Relaxed structures: Hf3TiO8

In Hf3TiO8, a fraction x of the Hf atoms was replaced by Zr. Every composition used one cell of 12 atoms with 3 of these sites, and the atoms and the lattice relaxed.

Hf3TiO8 (I-42m), relaxed in LDA (VASP):
{"group": "I-42m", "cell": {"a": 4.949, "c": 10.185}, "sites": [["Hf", "2a", 0, 0, 0], ["Hf", "4d", 0, 0.5, 0.25], ["O", "8i", 0.211, 0.211, 0.1539], ["O", "8i", 0.2247, 0.2247, 0.4049], ["Ti", "2b", 0, 0, 0.5]]}

Hf2ZrTiO8 (I-4), relaxed in LDA (VASP):
{"group": "I-4", "cell": {"a": 4.964, "c": 10.207}, "sites": [["Hf", "2a", 0, 0, 0], ["Hf", "2d", 0, 0.5, 0.75], ["O", "8g", 0.2079, 0.7884, 0.8465], ["O", "8g", 0.224, 0.7755, 0.5946], ["Ti", "2b", 0, 0, 0.5], ["Zr", "2c", 0, 0.5, 0.25]]}

HfZr2TiO8 (I-4), relaxed in LDA (VASP):
{"group": "I-4", "cell": {"a": 4.976, "c": 10.248}, "sites": [["Hf", "2d", 0, 0.5, 0.75], ["O", "8g", 0.2093, 0.7871, 0.8458], ["O", "8g", 0.2225, 0.7769, 0.5953], ["Ti", "2b", 0, 0, 0.5], ["Zr", "2a", 0, 0, 0], ["Zr", "2c", 0, 0.5, 0.25]]}

Zr3TiO8 (I-42m), relaxed in LDA (VASP):
{"group": "I-42m", "cell": {"a": 4.992, "c": 10.27}, "sites": [["O", "8i", 0.2099, 0.2099, 0.1538], ["O", "8i", 0.2223, 0.2223, 0.4052], ["Ti", "2b", 0, 0, 0.5], ["Zr", "2a", 0, 0, 0], ["Zr", "4d", 0, 0.5, 0.25]]}
